Relaxed structures: NaN3

One point defect at a time was put into NaN3: Na vacancy; Na interstitial; O interstitial. The perfect cell has 32 atoms. Its lattice was held, and the atoms relaxed.

A neutral Na vacancy in NaN3 (R-3m), 32-atom cell, spin-polarized, relaxed in r2SCAN:
{"group": "R-3m", "cell": {"a": 7.221, "c": 30.505}, "sites": [["N", "6c", 0, 0, 0.2119], ["N", "6c", 0, 0, 0.2503], ["N", "6c", 0, 0, 0.2888], ["N", "18h", 0.0023, 0.5011, 0.2898], ["N", "18h", 0.0143, 0.5071, 0.7488], ["N", "18h", 0.0306, 0.5153, 0.7868], ["Na", "3a", 0, 0, 0], ["Na", "9d", 0, 0.5, 0.5], ["Na", "9e", 0, 0.5, 0]]}

A neutral Na vacancy in NaN3 (R-3m), 32-atom cell, spin-polarized, relaxed in PBEsol:
{"group": "R-3m", "cell": {"a": 7.284, "c": 30.48}, "sites": [["N", "6c", 0, 0, 0.2117], ["N", "6c", 0, 0, 0.2503], ["N", "6c", 0, 0, 0.289], ["N", "18h", 0.0032, 0.5016, 0.2901], ["N", "18h", 0.0153, 0.5077, 0.7486], ["N", "18h", 0.0341, 0.5171, 0.7868], ["Na", "3a", 0, 0, 0], ["Na", "9d", 0, 0.5, 0.5], ["Na", "9e", 0, 0.5, 0]]}

A neutral Na interstitial in NaN3 (R-3m), 32-atom cell, spin-polarized, relaxed in r2SCAN:
{"group": "R3m", "cell": {"a": 7.221, "c": 30.505}, "sites": [["N", "3a", 0, 0, 0.2125], ["N", "3a", 0, 0, 0.251], ["N", "3a", 0, 0, 0.2894], ["N", "3a", 0, 0, 0.7137], ["N", "3a", 0, 0, 0.7522], ["N", "3a", 0, 0, 0.7906], ["N", "9b", 0.0026, 0.5013, 0.252], ["N", "9b", 0.0061, 0.503, 0.2904], ["N", "9b", 0.1672, 0.3344, 0.5469], ["N", "9b", 0.1721, 0.3442, 0.0466], ["N", "9b", 0.173, 0.346, 0.124], ["N", "9b", 0.1873, 0.3746, 0.0853], ["Na", "3a", 0, 0, 0.0882], ["Na", "3a", 0, 0, 0.5029], ["Na", "3a", 0, 0, 0.9949], ["Na", "9b", 0.0019, 0.5009, 0.0021], ["Na", "9b", 0.0051, 0.5026, 0.5028]]}

A neutral Na interstitial in NaN3 (R-3m), 32-atom cell, spin-polarized, relaxed in PBEsol:
{"group": "R3m", "cell": {"a": 7.284, "c": 30.48}, "sites": [["N", "3a", 0, 0, 0.2123], ["N", "3a", 0, 0, 0.251], ["N", "3a", 0, 0, 0.2897], ["N", "3a", 0, 0, 0.7136], ["N", "3a", 0, 0, 0.7522], ["N", "3a", 0, 0, 0.7909], ["N", "9b", 0.0027, 0.5013, 0.252], ["N", "9b", 0.0063, 0.5032, 0.2906], ["N", "9b", 0.1673, 0.3347, 0.5467], ["N", "9b", 0.1734, 0.3469, 0.0464], ["N", "9b", 0.1738, 0.3477, 0.1242], ["N", "9b", 0.1875, 0.3749, 0.0852], ["Na", "3a", 0, 0, 0.0888], ["Na", "3a", 0, 0, 0.5029], ["Na", "3a", 0, 0, 0.9945], ["Na", "9b", 0.0016, 0.5008, 0.0021], ["Na", "9b", 0.0057, 0.5029, 0.5029]]}

A neutral O interstitial in NaN3 (R-3m), 32-atom cell, spin-polarized, relaxed in r2SCAN:
33
Lattice="7.221 0 0 -3.6105 -6.2536 0 0 4.1691 -10.1683" pbc="T T T"
Na 0.163 -1.975 -10.144
Na -3.432 -1.925 -10.122
Na 2.016 1.143 -10.125
Na -1.643 1.15 -10.099
N 3.81 0.14 -8.783
N 0.23 0.077 -8.669
N 2.01 3.27 -8.692
N 5.578 3.321 -8.669
N 3.583 -0.015 -7.647
N -1.779 -3.11 -7.542
N 1.792 -3.098 -7.523
N 0.017 -0.025 -7.522
N 3.355 -0.171 -6.507
N 1.62 -3.268 -6.371
N -1.959 -3.237 -6.386
N -0.196 -0.123 -6.368
Na 5.125 -1.075 -5.153
Na 3.452 1.824 -5.158
Na 1.711 -1.111 -5.018
Na 7.081 1.989 -4.99
N -0.094 -2.162 -3.821
N 3.449 -2.163 -3.651
N 1.672 0.924 -3.651
N 5.208 0.909 -3.668
N -0.894 -2.611 -3.203
N -1.763 -5.186 -2.498
N 1.8 -5.213 -2.517
N 3.654 -2.06 -2.498
O 1.033 -1.479 -1.577
N 2.003 -5.081 -1.372
N -1.586 -5.029 -1.354
N 3.871 -1.962 -1.355
N 0.08 -2.013 -1.01

A neutral O interstitial in NaN3 (R-3m), 32-atom cell, spin-polarized, relaxed in PBEsol:
33
Lattice="7.2843 0 0 -3.6422 -6.3084 0 0 4.2056 -10.1601" pbc="T T T"
Na 0.104 -2.011 -10.135
Na -3.527 -1.93 -10.1
Na 1.991 1.127 -10.109
Na -1.68 1.163 -10.12
N 3.8 0.143 -8.785
N 0.169 0.062 -8.684
N 1.947 3.276 -8.712
N 5.564 3.339 -8.684
N 3.621 -0.01 -7.633
N -1.801 -3.139 -7.545
N 1.81 -3.128 -7.523
N 0.016 -0.024 -7.521
N 3.444 -0.163 -6.478
N 1.7 -3.289 -6.357
N -1.908 -3.247 -6.373
N -0.139 -0.107 -6.352
Na 3.536 1.852 -5.151
Na 5.226 -1.074 -5.14
Na 1.753 -1.125 -4.996
Na 7.201 2.023 -4.99
N -0.08 -2.207 -3.807
N 3.531 -2.164 -3.661
N 1.747 0.945 -3.661
N 5.318 0.935 -3.681
N -0.881 -2.636 -3.156
N 1.813 -5.257 -2.514
N -1.783 -5.23 -2.493
N 3.688 -2.082 -2.494
O 1.027 -1.492 -1.599
N 1.953 -5.141 -1.352
N -1.668 -5.088 -1.334
N 3.855 -2.003 -1.335
N 0.068 -2.007 -1.039
